Relaxed structures: Sr2TiSnO6

In Sr2TiSnO6, every Ti atom was replaced by Zr, Ru or Hf. Each began in the structure of Sr2TiSnO6, and the atoms and the lattice relaxed within its symmetry.

Sr2ZrSnO6 (I4/m), held on the lattice of Sr2TiSnO6, relaxed in PBEsol (VASP):
{"group": "I4/m", "cell": {"a": 5.585, "c": 8.03}, "sites": [["O", "4e", 0, 0, 0.2488], ["O", "8h", 0.1892, 0.3082, 0], ["Sn", "2a", 0, 0, 0], ["Sr", "4d", 0, 0.5, 0.25], ["Zr", "2b", 0, 0, 0.5]]}
